Relaxed structures: SiO2

In SiO2, a fraction x of the Si atoms was replaced by Ge. Every composition used one cell of 9 atoms with 3 of these sites, and the atoms and the lattice relaxed.

GeO2 (P3221), relaxed in LDA (SIESTA):
{"group": "P3_221", "cell": {"a": 4.803, "c": 5.643}, "sites": [["Ge", "3a", 0, 0.4408, "1/3"], ["O", "6c", 0.0593, 0.679, 0.5882]]}
